Computed properties of Pb2CdSe2Te (Immm)

The starting structure is that of PbSe (Fm-3m), with 1/3 of the Se replaced by Te and 1/3 of the Pb replaced by Cd in one ordered arrangement.

How was it computed?
r2SCAN: meta-GGA DFT (our DFT code), gave the structure
HSE06: hybrid DFT (our DFT code), at the r2SCAN geometry
PBE: plane-wave DFT (our DFT code), relaxed for itself

Computing times, on virtual CPUs of a shared Intel Xeon (Granite Rapids) server
Method | k-points | One run
r2SCAN (our DFT code) | 9×9×9 | 3 min on 2 CPUs
r2SCAN (GPAW) | 9×9×9 | not given
PBE (our DFT code) | 9×9×9 | 3.7 min on 1 CPU
r2SCAN+SOC (our DFT code) | 9×9×9 | 7 min on 6 CPUs
HSE06 (our DFT code) | 5×5×5 | 2.2 min on 6 CPUs
One run is the wall time to compute the 6-atom cell from scratch, at fixed geometry with those k-points, plus any analysis of its bands, orbitals and charges, which differs between methods.

Spin-orbit coupling is left out of the properties listed below, though the crystal holds Pb and Te.

Where are the atoms?
The crystal is orthorhombic (Immm). Its primitive cell in JSON:
{"lattice_angstrom": [[-4.3398, 0.0, 0.0], [0.0, 6.1456, 0.0], [2.1699, -3.0728, -6.5016]], "species": ["Se", "Se", "Cd", "Te", "Pb", "Pb"], "fractional": [[0.3503, 0.8503, 0.7007], [0.6497, 0.1497, 0.2993], [0.0, 0.0, 0.0], [0.0, 0.5, 0.0], [0.3214, 0.3214, 0.6429], [0.6786, 0.6786, 0.3571]]}

Cd has 4 Se at 2.91 and 2 Te at 3.07 Å.

What is known of its stability?
At 0 K, PBE finds no imaginary vibration at the zone centre.

What does the calculation predict?
Band gap (eV): r2SCAN gives 0.04, HSE06 gives 0.22, PBE gives 0.00
Formation energy (eV/atom): r2SCAN gives −0.575, PBE gives −0.456
Volume per atom (Å³): r2SCAN gives 28.90, PBE gives 29.49
Bulk modulus (GPa): PBE gives 46
Shear modulus (GPa): PBE gives 19
Debye temperature from elasticity (K): PBE gives 169